Relaxed structures from a DFT study of interstitial Mg in BeO (P63mc)

They can include metastable forms and reference structures, such as a clean host or a free molecule. Learned potentials proposed many of the starting structures, and made any amorphous part.

A periodic cell (Be52MgO52, charge +2), relaxed in r2SCAN with forces of up to 0.26 eV/Å left:
105
Lattice="6.7271 6.991 0 -2.6908 9.3213 0 4.0363 2.3303 8.741" pbc="T T T"
O 1.356 3.878 1.65
O 4.058 3.915 1.646
O -0.008 6.21 1.649
O 2.693 6.225 1.648
O 5.398 6.234 1.648
O 1.31 8.55 1.648
O 3.931 8.604 1.59
O 5.396 10.843 1.647
O 0.102 10.939 1.593
O 2.69 10.876 1.641
O 4.04 13.087 1.592
O -1.369 8.55 1.652
O 6.736 8.522 1.652
Be 5.175 7.892 1.944
Be -1.129 10.223 1.983
Be 4.04 14.517 1.959
Be 2.723 3.158 2.184
Be 1.347 5.438 2.178
Be 4.009 5.437 2.195
Be 0.016 7.745 2.192
Be 2.635 7.77 2.181
Be 1.39 10.095 2.184
Be 4.017 10.141 2.183
Be 6.74 10.125 2.193
Be 2.665 12.393 2.183
Be 5.41 12.379 2.179
Mg 6.723 6.991 2.904
O 2.696 3.109 3.83
O 1.345 5.436 3.825
O 4.02 5.433 3.841
O 0.014 7.755 3.838
O 2.687 7.772 3.824
O 5.358 7.785 3.846
O 8.101 7.779 3.834
O 1.349 10.098 3.832
O 4.033 10.101 3.827
O 6.73 10.116 3.839
O 2.689 12.426 3.83
O 5.38 12.423 3.821
O 4.035 14.727 3.844
Be 1.359 3.901 4.373
Be 4.032 3.871 4.376
Be 2.668 6.22 4.369
Be 1.361 8.547 4.374
Be 4.006 8.564 4.377
Be 0.032 10.893 4.378
Be 2.691 10.876 4.372
Be 5.368 10.886 4.372
Be 4.036 13.168 4.378
Be 6.733 13.181 4.368
Be 5.265 6.154 4.487
Be 6.722 8.677 4.483
Be 5.495 15.466 4.48
O 4.036 3.881 6.026
O 2.692 6.214 6.009
O 5.37 6.211 6.048
O 1.349 8.545 6.019
O 4.037 8.549 6.013
O 9.42 8.545 6.022
O 6.726 8.555 6.044
O 2.689 10.875 6.021
O 5.376 10.876 6.01
O 8.073 10.875 6.019
O 4.035 13.208 6.017
O 6.727 13.204 6.005
O 5.393 15.536 6.04
Be 2.686 3.111 6.542
Be 2.7 7.761 6.542
Be 1.35 10.093 6.543
Be 4.036 10.098 6.549
Be 2.695 12.426 6.542
Be 5.388 12.426 6.539
Be 8.073 12.437 6.537
Be 4.015 5.43 6.571
Be 5.368 7.777 6.576
Be 8.078 7.776 6.568
Be 6.716 10.121 6.564
Be 6.744 14.742 6.561
Be 4.038 14.756 6.563
O 4.039 5.43 8.209
O 6.734 5.452 8.192
O 2.702 7.753 8.185
O 5.381 7.769 8.21
O 8.075 7.776 8.206
O 4.029 10.095 8.202
O 6.708 10.102 8.193
O 9.408 10.108 8.22
O 2.704 12.433 8.217
O 5.394 12.423 8.182
O 8.072 12.443 8.181
O 6.721 14.751 8.19
O 8.07 17.076 8.22
Be 4.043 3.893 8.683
Be 5.386 6.219 8.735
Be 4.035 8.538 8.732
Be 9.408 8.543 8.68
Be 6.719 8.551 8.733
Be 2.7 10.868 8.679
Be 5.368 10.877 8.728
Be 8.02 10.909 8.667
Be 4.088 13.233 8.67
Be 6.727 13.203 8.725
Be 9.421 13.198 8.728
Be 5.388 15.543 8.729
Be 8.078 15.476 8.669

A periodic cell (Be52MgO52), relaxed in r2SCAN with forces of up to 0.22 eV/Å left:
105
Lattice="6.7271 6.991 0 -2.6908 9.3213 0 4.0363 2.3303 8.741" pbc="T T T"
Be 0.048 1.564 0.018
Be 1.336 3.892 0.007
Be -0.021 6.218 0
Be 2.602 6.229 0.025
Be 4.097 8.518 0.02
Be 1.432 8.561 0.015
Be 0.034 10.88 0
Be 2.729 10.881 0.004
Be 5.395 10.896 0.015
Be 3.945 13.356 0.026
Be 4.803 5.414 0.803
O 4.072 4.012 1.633
O -1.15 8.658 1.563
O 4.077 13.021 1.643
O 1.349 3.891 1.667
O -0.028 6.233 1.661
O 2.559 6.239 1.694
O 6.731 8.506 1.676
O 1.393 8.576 1.666
O 4.025 8.617 1.656
O 5.426 10.846 1.667
O 0.043 10.945 1.656
O 2.683 10.892 1.656
O 4.949 6.375 2.012
Mg 3.965 14.851 2.071
Be 2.698 3.147 2.19
Be 1.271 5.45 2.207
Be 0.049 7.794 2.177
Be 2.7 7.806 2.202
Be -1.281 10.137 2.183
Be 1.366 10.12 2.187
Be 4.048 10.136 2.179
Be 6.743 10.079 2.202
Be 2.726 12.423 2.187
Be 5.395 12.393 2.192
Be 5.299 7.858 2.281
Be 3.77 5.545 2.485
O 2.712 3.12 3.844
O 0.002 7.779 3.832
O 8.095 7.782 3.845
O 1.363 10.118 3.841
O 4.062 10.121 3.823
O 6.756 10.108 3.85
O 2.693 12.47 3.824
O 1.33 5.449 3.864
O 2.71 7.773 3.851
O 5.394 7.83 3.925
O 5.393 12.435 3.853
O 3.958 5.43 4.016
O 4.032 14.795 3.986
Be 1.356 8.544 4.347
Be 2.74 10.914 4.324
Be 1.358 3.897 4.388
Be 4.046 3.877 4.427
Be 5.369 6.249 4.438
Be 4.039 8.579 4.407
Be 6.747 8.568 4.405
Be 0.015 10.882 4.376
Be 5.408 10.888 4.379
Be 4.053 13.23 4.39
Be 6.718 13.218 4.385
Be 5.391 15.554 4.41
Be 2.642 6.245 4.475
O 2.792 10.93 5.922
O 4.07 3.879 6.048
O 1.366 8.528 5.967
O 4.041 8.568 6.041
O 6.748 8.56 6.047
O 5.439 10.887 6.024
O 8.111 10.881 6.036
O 4.072 13.214 6.032
O 6.745 13.214 6.029
O 2.686 6.23 6.083
O 5.377 6.237 6.074
O 9.457 8.537 6.057
O 5.403 15.556 6.052
Be 1.497 10.082 6.38
Be 4.098 10.117 6.544
Be 2.741 12.445 6.544
Be 4.037 14.763 6.54
Be 6.754 14.768 6.543
Be 2.727 3.124 6.551
Be 4.043 5.445 6.59
Be 2.696 7.786 6.604
Be 5.379 7.785 6.582
Be 8.066 7.773 6.585
Be 6.767 10.106 6.576
Be 5.412 12.438 6.565
Be 8.083 12.437 6.59
O 1.767 10.088 7.915
O 4.05 5.43 8.233
O 6.703 5.411 8.2
O 7.895 7.711 8.229
O 2.702 7.761 8.217
O 5.343 7.767 8.223
O 4.19 10.105 8.189
O 6.789 10.095 8.227
O 9.518 10.07 8.187
O 5.42 12.438 8.218
O 8.098 12.414 8.226
O 2.75 12.455 8.191
O 6.715 14.75 8.175
Be 7.295 17.853 8.382
Be 5.333 15.441 8.631
Be 2.917 10.917 8.681

A periodic cell (Be52MgO52, charge -2), relaxed in r2SCAN with forces of up to 0.25 eV/Å left:
105
Lattice="6.7271 6.991 0 -2.6908 9.3213 0 4.0363 2.3303 8.741" pbc="T T T"
Be 2.558 6.234 0.017
Be 1.395 8.562 0.018
Be 3.718 13.536 0.042
Be -1.338 8.676 0.065
Be 0.068 1.026 0.199
Be 4.783 5.483 0.685
O 4.039 3.999 1.647
O 4.047 8.624 1.648
O 4.064 13.087 1.643
O 1.347 3.896 1.673
O -0.02 6.232 1.67
O 2.55 6.233 1.694
O 1.459 8.579 1.675
O -0.975 8.695 1.729
O 2.704 10.913 1.652
O 5.422 10.863 1.668
O 0.072 10.969 1.659
O 6.757 8.536 1.77
O 4.924 6.371 1.963
Mg 4.018 14.988 1.976
Be 2.696 3.154 2.187
Be 1.267 5.443 2.197
Be 0.126 7.779 2.213
Be 2.74 7.797 2.19
Be 1.386 10.125 2.178
Be 4.063 10.143 2.165
Be 6.738 10.09 2.188
Be -1.236 10.154 2.235
Be 5.379 12.421 2.155
Be 2.728 12.462 2.175
Be 5.315 7.85 2.267
Be 3.786 5.503 2.444
O 2.706 3.123 3.846
O 2.731 7.767 3.842
O 1.368 10.114 3.832
O 4.061 10.121 3.818
O 5.388 12.442 3.841
O 2.693 12.477 3.817
O 1.336 5.443 3.86
O 0.031 7.756 3.862
O 5.389 7.822 3.922
O 8.103 7.799 3.884
O 6.745 10.121 3.86
O 4.038 14.814 3.94
O 3.968 5.424 3.991
Be 1.372 8.528 4.344
Be 2.739 10.92 4.322
Be 1.351 3.896 4.391
Be 4.043 3.879 4.431
Be 5.375 6.242 4.429
Be 4.042 8.581 4.414
Be 6.743 8.573 4.409
Be 0.019 10.886 4.391
Be 5.396 10.897 4.382
Be 6.723 13.206 4.386
Be 4.056 13.253 4.36
Be 5.4 15.554 4.398
Be 2.658 6.235 4.465
O 1.359 8.493 5.932
O 2.775 10.935 5.906
O 4.064 3.87 6.039
O 9.446 8.532 6.024
O 4.031 8.578 6.038
O 6.733 8.566 6.046
O 5.413 10.892 6.027
O 8.09 10.879 6.021
O 4.082 13.232 6
O 6.741 13.199 6.023
O 5.402 15.559 6.043
O 2.684 6.212 6.061
O 5.379 6.235 6.062
Be 1.466 10.058 6.369
Be 2.748 12.452 6.54
Be 4.037 14.771 6.544
Be 6.753 14.761 6.532
Be 2.716 3.105 6.567
Be 4.04 5.422 6.641
Be 2.69 7.774 6.632
Be 5.36 7.785 6.592
Be 8.07 7.786 6.605
Be 4.05 10.127 6.604
Be 6.745 10.11 6.581
Be 5.404 12.439 6.567
Be 8.089 12.429 6.588
O 1.793 9.927 7.826
O 9.409 10.063 8.138
O 2.864 12.493 8.126
O 4.053 5.446 8.222
O 6.71 5.424 8.194
O 2.753 7.7 8.2
O 7.809 7.711 8.222
O 5.324 7.772 8.22
O 4.161 10.114 8.226
O 6.757 10.104 8.223
O 5.44 12.445 8.216
O 8.091 12.417 8.213
O 6.689 14.738 8.155
Be 5.328 15.464 8.639
Be 7.539 17.894 8.553
Be 5.333 6.196 8.731
Be 3.976 8.56 8.729
Be 8.134 10.85 8.731
Be 4.092 13.229 8.731
Be 6.781 13.221 8.734
Be 9.474 13.203 8.73

A periodic cell (Be52MgO52, charge -4), relaxed in r2SCAN with forces of up to 0.17 eV/Å left:
105
Lattice="6.7271 6.991 0 -2.6908 9.3213 0 4.0363 2.3303 8.741" pbc="T T T"
Be -0.029 6.227 0.038
Be 2.579 6.263 0.009
Be 1.382 8.576 0.011
Be 0.021 10.89 0.036
Be 3.744 13.497 0.044
Be -1.403 8.655 0.078
Be 0.028 0.945 0.234
Be 4.729 5.263 0.819
O 1.534 13.053 1.371
O 1.298 3.839 1.586
O 2.495 6.471 1.579
O 4.067 8.604 1.645
O 2.747 10.846 1.635
O 0.056 10.903 1.635
O 4.109 13.033 1.64
O -0.019 6.239 1.665
O -1.012 8.649 1.728
O 1.422 8.646 1.659
O 5.43 10.839 1.659
O 6.737 8.502 1.771
O 4.857 6.254 2.043
Mg 3.989 14.936 2.017
Be 2.76 12.39 2.108
Be 5.446 12.413 2.14
Be 0.127 7.748 2.185
Be 2.701 7.875 2.158
Be 4.087 10.122 2.156
Be 6.763 10.07 2.153
Be -1.208 10.15 2.214
Be 1.346 10.169 2.153
Be 2.822 3.691 2.281
Be 1.641 5.298 2.275
Be 5.292 7.766 2.256
Be 3.579 5.558 2.615
O 2.723 7.8 3.839
O 1.371 10.128 3.833
O 4.064 10.127 3.817
O 5.384 12.443 3.842
O 2.68 12.493 3.788
O 2.699 3.093 3.933
O 1.315 5.483 3.947
O 0.03 7.775 3.864
O 5.393 7.836 3.921
O 8.103 7.794 3.885
O 6.756 10.128 3.855
O 4.041 14.815 3.973
O 4.007 5.549 4.169
Be 1.371 8.554 4.328
Be 2.725 10.938 4.309
Be 4.041 13.245 4.346
Be 1.373 3.91 4.395
Be 4.006 3.941 4.395
Be 4.043 8.588 4.409
Be 6.755 8.583 4.391
Be 0.018 10.896 4.383
Be 5.407 10.903 4.362
Be 6.714 13.217 4.37
Be 5.405 15.562 4.387
Be 2.638 6.271 4.527
Be 5.386 6.277 4.468
O 1.369 8.513 5.921
O 2.768 10.937 5.903
O 4.035 8.584 6.035
O 6.742 8.579 6.037
O 5.405 10.896 6.009
O 8.085 10.89 6.035
O 4.06 13.221 5.99
O 6.719 13.2 6.014
O 5.405 15.554 6.033
O 6.751 17.843 6.037
O 4.063 3.879 6.053
O 2.653 6.251 6.109
O 5.408 6.264 6.09
Be 1.454 10.072 6.38
Be 4.033 14.763 6.539
Be 6.769 14.756 6.494
Be 2.718 3.106 6.566
Be 4.038 5.439 6.63
Be 5.375 7.8 6.609
Be 8.071 7.782 6.622
Be 4.051 10.131 6.606
Be 6.745 10.125 6.568
Be 5.389 12.445 6.56
Be 8.073 12.436 6.592
Be 2.725 12.454 6.554
Be 2.693 7.797 6.653
O 1.755 9.945 7.841
O 6.694 5.383 8.142
O 9.39 10.063 8.138
O 2.821 12.466 8.141
O 6.754 14.71 8.072
O 4.04 5.473 8.188
O 2.76 7.723 8.212
O 7.812 7.674 8.215
O 5.338 7.785 8.207
O 4.161 10.115 8.215
O 6.757 10.14 8.179
O 8.095 12.415 8.21
O 5.432 12.453 8.193
Be 5.346 15.367 8.561
Be 7.428 17.834 8.607
Be 5.332 6.185 8.72
Be 8.129 10.849 8.724
Be 6.784 13.21 8.719
Be 9.485 13.212 8.726

A periodic cell (Be52MgO52, charge -3, net moment 1 μB), relaxed in r2SCAN with forces of up to 0.27 eV/Å left:
105
Lattice="6.7271 6.991 0 -2.6908 9.3213 0 4.0363 2.3303 8.741" pbc="T T T"
Be -0.037 6.225 0.01
Be 1.39 8.572 0.019
Be 0.043 10.916 0.022
Be 3.741 13.526 0.042
Be -1.363 8.676 0.073
Be 0.051 0.994 0.216
Be 4.769 5.385 0.754
O 1.487 13.245 1.491
O 1.276 3.861 1.607
O 2.531 6.34 1.605
O 4.053 8.615 1.643
O 2.719 10.898 1.644
O 4.102 13.083 1.639
O 0.01 6.221 1.683
O 1.447 8.617 1.671
O -0.985 8.694 1.73
O 5.413 10.854 1.664
O 0.07 11.017 1.679
O 6.741 8.512 1.776
O 4.877 6.305 2.017
Mg 4.006 14.983 1.995
Be 2.76 12.446 2.141
Be 2.71 3.376 2.244
Be 1.4 5.386 2.217
Be 0.13 7.772 2.202
Be 2.731 7.817 2.168
Be 4.066 10.134 2.159
Be 6.726 10.072 2.168
Be -1.219 10.175 2.234
Be 1.366 10.161 2.176
Be 5.414 12.419 2.151
Be 5.29 7.793 2.264
Be 3.631 5.416 2.493
O 2.727 7.772 3.835
O 1.371 10.118 3.838
O 4.059 10.121 3.815
O 5.386 12.44 3.842
O 2.686 12.479 3.802
O 2.697 3.088 3.923
O 1.314 5.462 3.905
O 0.031 7.764 3.862
O 5.389 7.823 3.924
O 8.102 7.795 3.889
O 6.747 10.125 3.855
O 4.048 14.812 3.951
O 3.999 5.454 4.072
Be 1.376 8.534 4.336
Be 2.735 10.927 4.319
Be 1.36 3.904 4.398
Be 4.028 3.893 4.432
Be 5.375 6.243 4.433
Be 4.041 8.578 4.406
Be 6.744 8.577 4.398
Be 0.017 10.879 4.405
Be 5.398 10.898 4.374
Be 4.049 13.249 4.352
Be 6.716 13.212 4.386
Be 5.404 15.556 4.394
Be 2.659 6.234 4.475
O 1.368 8.5 5.928
O 2.774 10.938 5.909
O 4.032 8.58 6.032
O 6.736 8.574 6.036
O 5.409 10.896 6.022
O 8.087 10.884 6.032
O 4.074 13.228 5.996
O 6.73 13.201 6.025
O 5.405 15.555 6.039
O 6.756 17.84 6.042
O 4.066 3.863 6.054
O 2.674 6.226 6.074
O 5.39 6.246 6.069
Be 1.465 10.062 6.379
Be 4.035 14.77 6.539
Be 6.763 14.76 6.517
Be 2.716 3.102 6.571
Be 4.038 5.426 6.628
Be 2.696 7.78 6.638
Be 5.367 7.79 6.59
Be 8.071 7.785 6.61
Be 4.051 10.127 6.606
Be 6.745 10.119 6.574
Be 5.396 12.445 6.57
Be 8.084 12.433 6.588
Be 2.744 12.456 6.554
O 1.788 9.942 7.836
O 9.401 10.06 8.142
O 2.854 12.492 8.143
O 6.722 14.73 8.119
O 4.041 5.449 8.197
O 6.708 5.417 8.17
O 2.764 7.709 8.205
O 7.821 7.703 8.204
O 5.332 7.775 8.201
O 4.165 10.112 8.225
O 6.755 10.126 8.198
O 8.093 12.418 8.212
O 5.432 12.458 8.217
Be 5.344 15.439 8.597
Be 7.494 17.875 8.589
Be 5.322 6.19 8.713
Be 6.608 8.578 8.735
Be 8.132 10.849 8.727
Be 6.785 13.221 8.727
Be 9.478 13.205 8.726

A periodic cell (Be52MgO52, charge -1, net moment 1 μB), relaxed in r2SCAN with forces of up to 0.23 eV/Å left:
105
Lattice="6.7271 6.991 0 -2.6908 9.3213 0 4.0363 2.3303 8.741" pbc="T T T"
Be 0.049 1.472 0.046
Be 1.32 3.877 0.002
Be 2.573 6.225 0.024
Be 4.092 8.516 0.003
Be -1.196 8.605 0.002
Be 1.419 8.56 0.019
Be 2.738 10.888 -0.001
Be 5.408 10.887 0.006
Be 3.762 13.515 0.049
Be 4.798 5.461 0.708
O 4.047 3.998 1.643
O 4.038 8.621 1.649
O -1.046 8.677 1.649
O 4.066 13.062 1.641
O 1.346 3.892 1.669
O -0.025 6.232 1.667
O 2.551 6.234 1.696
O 6.747 8.531 1.712
O 1.432 8.575 1.672
O 2.693 10.903 1.653
O 5.423 10.855 1.668
O 0.057 10.956 1.654
O 4.933 6.373 1.969
Mg 3.994 14.927 2.026
Be 2.696 3.147 2.189
Be 1.267 5.446 2.204
Be 0.093 7.786 2.2
Be 2.724 7.798 2.197
Be -1.259 10.146 2.202
Be 1.376 10.12 2.182
Be 4.053 10.139 2.171
Be 6.739 10.088 2.204
Be 2.724 12.445 2.179
Be 5.382 12.41 2.169
Be 5.311 7.853 2.263
Be 3.783 5.511 2.45
O 2.706 3.119 3.844
O 0.019 7.768 3.85
O 2.722 7.767 3.847
O 1.366 10.112 3.834
O 4.061 10.119 3.818
O 5.39 12.435 3.846
O 2.693 12.47 3.819
O 1.331 5.443 3.863
O 5.392 7.821 3.917
O 8.098 7.789 3.861
O 6.748 10.113 3.856
O 3.966 5.423 3.997
O 4.035 14.802 3.963
Be 2.737 10.914 4.323
Be 1.353 3.893 4.391
Be 4.044 3.873 4.425
Be 5.371 6.242 4.429
Be 1.366 8.535 4.352
Be 4.041 8.578 4.409
Be 6.745 8.566 4.407
Be 0.017 10.88 4.385
Be 5.4 10.89 4.382
Be 4.055 13.238 4.374
Be 6.719 13.211 4.387
Be 5.396 15.554 4.406
Be 2.652 6.236 4.465
O 2.782 10.931 5.913
O 4.065 3.87 6.042
O 1.363 8.509 5.956
O 9.448 8.531 6.035
O 4.039 8.57 6.038
O 6.737 8.558 6.046
O 5.423 10.886 6.028
O 8.1 10.876 6.03
O 4.076 13.218 6.017
O 6.743 13.204 6.028
O 5.401 15.555 6.049
O 2.689 6.212 6.07
O 5.372 6.23 6.067
Be 1.473 10.071 6.383
Be 2.745 12.441 6.537
Be 4.037 14.765 6.541
Be 6.753 14.764 6.541
Be 2.717 3.1 6.559
Be 4.04 5.427 6.605
Be 2.694 7.776 6.623
Be 5.369 7.781 6.589
Be 8.071 7.778 6.607
Be 4.072 10.118 6.572
Be 6.755 10.102 6.577
Be 5.408 12.435 6.566
Be 8.085 12.43 6.588
O 1.801 10.012 7.87
O 4.053 5.388 8.242
O 6.7 5.41 8.197
O 2.744 7.711 8.204
O 7.83 7.703 8.229
O 5.328 7.759 8.224
O 4.176 10.112 8.214
O 6.771 10.095 8.224
O 9.471 10.081 8.163
O 5.429 12.439 8.218
O 8.096 12.414 8.22
O 2.795 12.468 8.161
O 6.693 14.743 8.166
Be 5.321 15.452 8.641
Be 7.518 17.948 8.559
Be 3.99 8.545 8.736
Be 4.081 13.213 8.736

A periodic cell (Be52MgO52, charge +2), relaxed in r2SCAN with forces of up to 0.20 eV/Å left:
105
Lattice="6.7271 6.991 0 -2.6908 9.3213 0 4.0363 2.3303 8.741" pbc="T T T"
Be 5.267 7.818 1.271
Be -1.215 10.145 1.264
O 6.741 8.554 1.51
O 1.351 3.884 1.641
O 4.052 3.905 1.647
O -0.005 6.226 1.642
O 2.707 6.229 1.638
O 5.426 6.228 1.598
O -1.377 8.555 1.59
O 1.325 8.557 1.633
O 3.983 8.584 1.553
O 0.065 10.916 1.555
O 2.694 10.87 1.635
O 5.4 10.857 1.633
O 4.042 13.126 1.601
Be 4.042 14.557 2.073
Be 2.699 3.128 2.181
Be 1.354 5.449 2.172
Be 4.022 5.448 2.193
Be 0.022 7.77 2.188
Be 2.681 7.776 2.174
Be 1.358 10.098 2.181
Be 4.041 10.108 2.179
Be 6.74 10.125 2.186
Be 2.673 12.396 2.178
Be 5.409 12.395 2.173
Mg 6.741 7.198 2.856
O 2.697 3.109 3.829
O 1.351 5.445 3.816
O 4.042 5.444 3.837
O 0.008 7.778 3.822
O 2.705 7.782 3.808
O 1.341 10.112 3.823
O 4.041 10.101 3.816
O 6.736 10.101 3.833
O 2.696 12.44 3.828
O 5.382 12.437 3.813
O 4.043 14.786 3.776
O 5.412 7.784 4.012
O 8.057 7.783 4.027
Be 2.685 6.235 4.347
Be 1.365 8.556 4.349
Be 2.696 10.875 4.347
Be 6.736 13.207 4.347
Be 1.355 3.9 4.354
Be 4.035 3.882 4.356
Be 4.053 8.549 4.366
Be -0.008 10.88 4.37
Be 5.377 10.883 4.35
Be 4.044 13.203 4.35
Be 5.304 6.223 4.465
Be 5.477 15.536 4.466
Be 6.728 8.647 4.56
O 2.698 6.228 5.991
O 1.346 8.549 5.998
O 4.028 8.56 6.028
O 2.701 10.89 6.016
O 5.384 10.886 5.995
O 8.08 10.886 6.023
O 4.04 13.219 6.008
O 6.735 13.214 5.989
O 4.039 3.884 6.054
O 5.387 6.209 6.052
O 6.728 8.583 6.122
O 9.435 8.563 6.054
O 5.393 15.526 6.051
Be 2.676 3.109 6.506
Be 4.029 5.47 6.53
Be 2.698 7.78 6.53
Be 1.357 10.089 6.504
Be 4.051 10.097 6.526
Be 2.715 12.43 6.487
Be 5.406 12.432 6.508
Be 8.08 12.459 6.509
Be 6.741 14.751 6.548
Be 5.369 7.786 6.572
Be 8.076 7.774 6.557
Be 6.713 10.131 6.566
Be 4.045 14.774 6.552
O 4.041 5.475 8.165
O 6.741 5.469 8.186
O 2.7 7.767 8.185
O 5.384 7.776 8.218
O 8.076 7.769 8.206
O 4.042 10.094 8.185
O 6.696 10.12 8.192
O 5.42 12.433 8.16
O 8.078 12.469 8.163
O 6.727 14.759 8.192
O 8.079 17.057 8.169
O 9.397 10.11 8.291
O 2.726 12.435 8.282
Be 4.044 3.979 8.558
Be 9.426 8.441 8.641
Be 2.696 10.765 8.633
Be 7.928 10.977 8.643
Be 4.197 13.295 8.639
Be 5.393 6.244 8.733
Be 4.044 8.537 8.731
Be 6.72 8.556 8.73
Be 5.365 10.884 8.727
Be 6.743 13.225 8.727
Be 9.424 13.228 8.722
Be 8.081 15.479 8.687
Be 5.394 15.55 8.737

A periodic cell (Be52MgO52, charge -2), relaxed in r2SCAN with forces of up to 0.13 eV/Å left:
105
Lattice="6.7271 6.991 0 -2.6908 9.3213 0 4.0363 2.3303 8.741" pbc="T T T"
Be 0.018 1.504 0.016
Be 1.352 3.833 0.032
Be 5.362 6.169 0.028
Be 5.364 10.824 0.003
Be 1.323 13.164 0.01
Be 3.997 13.159 0.02
Be -0.065 6.135 0.107
Be 2.692 6.183 0.06
Be -1.422 8.501 0.081
Be 4.075 8.517 0.071
O 1.379 3.833 1.64
O 1.312 8.499 1.617
O 6.718 8.498 1.642
O -0.008 10.829 1.641
O 2.652 10.843 1.602
O 5.38 10.832 1.628
O 4.024 3.844 1.653
O -0.024 6.156 1.717
O 2.693 6.173 1.678
O 5.359 6.166 1.662
O -1.401 8.52 1.701
O 4.04 8.513 1.673
O 4.008 13.165 1.655
Be 3.997 10.071 2.149
Be 6.763 10.057 2.126
Be 2.695 3.051 2.196
Be 1.344 5.393 2.211
Be 4.016 5.4 2.206
Be -0.019 7.74 2.197
Be 2.652 7.741 2.226
Be 5.363 7.724 2.223
Be 1.329 10.03 2.17
Be -1.366 10.069 2.241
Be 2.671 12.379 2.186
Be 5.36 12.387 2.2
Be 4.01 14.717 2.215
O 6.867 10.114 3.678
O 3.936 10.169 3.7
O 2.73 3.065 3.832
O 4.015 5.382 3.836
O -0.048 7.744 3.833
O 2.551 7.684 3.785
O 5.374 7.671 3.825
O 8.092 7.734 3.838
O 1.328 10.065 3.824
O 2.679 12.402 3.831
O 5.368 12.421 3.793
O 4.021 14.704 3.838
O 1.342 5.396 3.851
Be 5.492 10.781 4.263
Be 4.052 3.841 4.378
Be 1.398 3.866 4.369
Be 5.364 6.147 4.354
Be 2.68 6.228 4.357
Be 1.33 8.5 4.357
Be -0.019 10.828 4.364
Be 2.67 10.834 4.368
Be 4.048 13.145 4.356
Be 6.721 13.185 4.374
Be 5.353 15.541 4.357
Be 6.471 8.758 4.452
Be 4.345 8.877 4.581
O 6.083 11.199 5.799
Be 5.447 9.885 5.913
O 4.124 3.814 6.032
O 5.383 6.026 5.979
O 2.69 6.144 6.028
O 3.596 8.427 5.969
O 1.216 8.546 6.035
O 6.961 8.719 6.05
O 2.658 10.831 6.047
O 8.345 10.884 6.046
O 4.098 13.124 6.009
O 6.797 13.328 6.034
O 5.32 15.545 6.029
O 6.774 17.838 6.034
Be 4.041 5.357 6.542
Mg 5.298 7.835 6.534
Be 5.498 12.438 6.519
Be 8.105 12.417 6.539
Be 4.029 14.684 6.537
Be 2.826 3.056 6.574
Be 2.483 7.661 6.553
Be 8.125 7.774 6.561
Be 1.335 10.059 6.56
Be 2.758 12.345 6.562
Be 6.667 14.793 6.563
Be 7.099 10.208 6.694
Be 3.828 9.842 6.757
O 4.034 5.39 8.209
O 6.719 5.382 8.199
O 2.622 7.69 8.237
O 8.061 7.725 8.225
O 9.451 10.049 8.234
O 2.695 12.371 8.223
O 5.375 12.362 8.165
O 8.063 12.38 8.209
O 6.687 14.727 8.221
O 8.024 17.043 8.233
O 6.819 10.075 8.278
O 5.36 7.724 8.412
O 3.856 9.985 8.392
Be 5.316 10.754 8.588
Be 4.037 13.137 8.737
Be 6.699 13.153 8.72

A periodic cell (Be52MgO52, charge -3, net moment 1 μB), relaxed in r2SCAN with forces of up to 0.14 eV/Å left:
105
Lattice="6.7271 6.991 0 -2.6908 9.3213 0 4.0363 2.3303 8.741" pbc="T T T"
Be 0.021 1.571 0.02
Be 2.728 6.194 0.013
Be 4.078 8.539 0.027
Be 4.051 13.204 0.025
Be 1.421 8.513 0.065
Be 2.798 10.858 0.066
O 1.378 3.9 1.613
O 4.022 3.904 1.581
O 0.081 6.247 1.582
O 5.378 6.249 1.619
O -1.289 8.576 1.613
O 6.746 8.555 1.645
O 5.433 10.862 1.596
O 2.738 6.22 1.657
O 1.391 8.519 1.687
O 4.06 8.563 1.658
O 0.045 10.89 1.745
O 2.757 10.87 1.658
O 4.064 13.225 1.722
Be 2.595 12.382 2.136
Be 5.536 12.389 2.101
Be 4.07 14.898 2.118
Be 2.7 3.07 2.176
Be 1.401 5.436 2.179
Be 4.064 5.435 2.179
Be 0.04 7.778 2.183
Be 2.726 7.783 2.216
Be 5.403 7.814 2.199
Be 1.342 10.118 2.238
Be 4.081 10.124 2.219
Be 6.771 10.105 2.225
Be -1.265 10.154 2.173
O 5.724 12.359 3.623
O 2.421 12.353 3.673
O 4.062 15.081 3.689
O 2.669 3.134 3.834
O 1.464 5.453 3.823
O 4.08 5.47 3.823
O 0.018 7.752 3.829
O 8.102 7.806 3.837
O 5.371 7.855 3.822
O 1.291 10.035 3.838
O 4.067 10.115 3.809
O 6.842 10.063 3.795
O 2.726 7.787 3.852
Mg 4.061 13.251 3.981
Be 6.757 8.605 4.347
Be 0.041 10.88 4.332
Be 5.422 15.608 4.33
Be 1.343 3.869 4.356
Be 3.988 3.887 4.379
Be 2.754 6.244 4.372
Be 5.394 6.32 4.378
Be 1.36 8.58 4.37
Be 4.053 8.64 4.39
Be 6.835 13.181 4.362
Be 3.018 11.149 4.576
Be 5.093 11.222 4.625
O 3.268 13.71 5.719
Be 4.197 12.558 5.926
O 3.816 3.876 6.035
O 2.758 6.261 6.02
O 5.306 6.48 6.008
O 1.32 8.518 6.036
O 6.77 8.535 6.02
O 9.361 8.521 6.037
O 4.009 8.682 6.035
O 8.087 10.871 6.036
O 6.936 13.186 6.031
O 5.388 15.522 5.98
O 2.465 10.83 6.086
O 5.596 10.759 6.128
Be 4.093 5.463 6.506
Be 6.636 5.547 6.46
Be 8.061 7.735 6.533
Be 2.716 7.83 6.54
Be 5.354 7.922 6.549
Be 6.726 14.699 6.54
Be 1.249 10.043 6.563
Be 6.834 10.032 6.585
Be 9.347 10.063 6.568
Be 4.041 10.373 6.575
Be 2.45 12.424 6.583
Be 8.205 12.418 6.556
Be 5.736 12.304 6.73
Be 4.193 13.024 7.948
O 6.744 5.425 8.102
O 4.087 5.445 8.175
O 8.083 7.734 8.193
O 2.719 7.792 8.213
O 5.411 7.801 8.205
O 9.421 10.081 8.228
O 4.068 10.152 8.23
O 2.617 12.428 8.215
O 8.175 12.418 8.211
O 6.761 14.733 8.22
O 8.058 17.062 8.249
O 6.806 10.05 8.257
O 5.625 12.336 8.355
Be 5.431 6.191 8.709
Be 9.412 8.536 8.735
Be 4.081 8.591 8.707
Be 2.711 10.907 8.727
Be 9.489 13.204 8.721
Be 5.37 15.485 8.695
